Relaxed structures: Sc4CN

In Sc4CN, every N atom was replaced by B or O. Each began in the structure of Sc4CN, and the atoms and the lattice relaxed within its symmetry.

Sc4CN (P2/m), relaxed in HISS:
{"group": "P2/m", "cell": {"a": 5.56, "b": 3.246, "c": 5.635, "beta": 98.48}, "sites": [["C", "1a", 0, 0, 0], ["N", "1f", 0, 0.5, 0.5], ["Sc", "2m", 0.2229, 0, 0.3652], ["Sc", "2n", 0.224, 0.5, 0.8619]]}

Sc4CN (P2/m), relaxed in HSE06:
{"group": "P2/m", "cell": {"a": 5.579, "b": 3.246, "c": 5.639, "beta": 98.7}, "sites": [["C", "1a", 0, 0, 0], ["N", "1f", 0, 0.5, 0.5], ["Sc", "2m", 0.2223, 0, 0.3664], ["Sc", "2n", 0.2239, 0.5, 0.8626]]}

Sc4CB (P2/m), relaxed in PBEsol:
{"group": "P2/m", "cell": {"a": 5.698, "b": 3.244, "c": 6.008, "beta": 94.18}, "sites": [["B", "1f", 0, 0.5, 0.5], ["C", "1a", 0, 0, 0], ["Sc", "2m", 0.2285, 0, 0.3264], ["Sc", "2n", 0.2144, 0.5, 0.8545]]}

Sc4CB (P2/m), relaxed in HISS:
{"group": "P2/m", "cell": {"a": 5.794, "b": 3.322, "c": 6.034, "beta": 94.38}, "sites": [["B", "1f", 0, 0.5, 0.5], ["C", "1a", 0, 0, 0], ["Sc", "2m", 0.2196, 0, 0.3317], ["Sc", "2n", 0.2102, 0.5, 0.8544]]}

Sc4CB (P2/m), relaxed in HSE06:
{"group": "P2/m", "cell": {"a": 5.785, "b": 3.304, "c": 6.041, "beta": 94.59}, "sites": [["B", "1f", 0, 0.5, 0.5], ["C", "1a", 0, 0, 0], ["Sc", "2m", 0.2224, 0, 0.3313], ["Sc", "2n", 0.2117, 0.5, 0.8551]]}

Sc4CO (P2/m), relaxed in PBEsol:
{"group": "P2/m", "cell": {"a": 5.368, "b": 3.253, "c": 5.551, "beta": 91.23}, "sites": [["C", "1a", 0, 0, 0], ["O", "1f", 0, 0.5, 0.5], ["Sc", "2m", 0.2281, 0, 0.6715], ["Sc", "2n", 0.23, 0.5, 0.1711]]}

Sc4CB (P2/m), held on the lattice of Sc4CN, relaxed in r2SCAN:
{"group": "P2/m", "cell": {"a": 5.597, "b": 3.251, "c": 5.649, "beta": 99.01}, "sites": [["B", "1f", 0, 0.5, 0.5], ["C", "1a", 0, 0, 0], ["Sc", "2m", 0.2365, 0, 0.3514], ["Sc", "2n", 0.2251, 0.5, 0.8745]]}

Sc4CB (P2/m), held on the lattice of Sc4CN, relaxed in PBEsol:
{"group": "P2/m", "cell": {"a": 5.53, "b": 3.226, "c": 5.604, "beta": 96.53}, "sites": [["B", "1f", 0, 0.5, 0.5], ["C", "1a", 0, 0, 0], ["Sc", "2m", 0.2389, 0, 0.3409], ["Sc", "2n", 0.2252, 0.5, 0.8663]]}

Sc4CB (P2/m), held on the lattice of Sc4CN, relaxed in HISS:
{"group": "P2/m", "cell": {"a": 5.561, "b": 3.246, "c": 5.634, "beta": 98.47}, "sites": [["B", "1f", 0, 0.5, 0.5], ["C", "1a", 0, 0, 0], ["Sc", "2m", 0.2348, 0, 0.3478], ["Sc", "2n", 0.2244, 0.5, 0.8722]]}

Sc4CB (P2/m), held on the lattice of Sc4CN, relaxed in HSE06:
{"group": "P2/m", "cell": {"a": 5.581, "b": 3.247, "c": 5.64, "beta": 98.68}, "sites": [["B", "1f", 0, 0.5, 0.5], ["C", "1a", 0, 0, 0], ["Sc", "2m", 0.2351, 0, 0.3493], ["Sc", "2n", 0.2245, 0.5, 0.873]]}
